Computed properties of RuCo2PtSi8 (P4/mmm)

RuCo2PtSi8 was built from RuCo2NiSi8 (P4/mmm; itself made from CoSi2 by substitution) by replacing Ni by Pt.

VASP relaxed the cell in PBEsol, with PBE PAW potentials (Si, Co, Ru_pv, Pt), a 450 eV cutoff, Gaussian smearing of 0.1 eV. A copy was also relaxed with the machine-learned potential SevenNet-l3i5.

Computing times, on virtual CPUs of a shared server
Method | k-points | One run
PBEsol (VASP) | 6×6×6 | 2.3 min on 1 CPU
SCAN (VASP) | 6×6×6 | 4 min on 4 CPUs
SevenNet-l3i5 | n/a | 1.2 s on 1 CPU
One run is the wall time to compute the 12-atom cell from scratch, at fixed geometry with those k-points, plus any analysis of its bands, orbitals and charges, which differs between methods.

The density of states is a broadened average over interpolated bands, and can be 20% or more from the value at the Fermi level itself. The properties listed below are for a state with no moment on Co.

Formation energy (eV/atom): PBEsol gives −0.516, SevenNet-l3i5 gives −0.476
Volume per atom (Å³): PBEsol gives 13.83, SevenNet-l3i5 gives 14.06
Bulk modulus (GPa): SevenNet-l3i5 gives 165
Density of states within 0.4 eV of E_F (states/eV per atom): PBEsol gives 0.31

It has no band gap in PBEsol.

At 0 K, SevenNet-l3i5 finds no imaginary vibration in a supercell of 48 atoms.

The crystal is tetragonal (P4/mmm). Its primitive cell in POSCAR format:
RuCo2PtSi8
1.0
5.3539 0 0
0 5.3539 0
0 0 5.7904
Si Co Pt Ru
8 2 1 1
Direct
0.2544 0.7456 0.2736
0.7456 0.2544 0.7264
0.7456 0.2544 0.2736
0.2544 0.7456 0.7264
0.7456 0.7456 0.7264
0.2544 0.2544 0.2736
0.2544 0.2544 0.7264
0.7456 0.7456 0.2736
0.5 0 0.5
0 0.5 0.5
0 0 0
0.5 0.5 0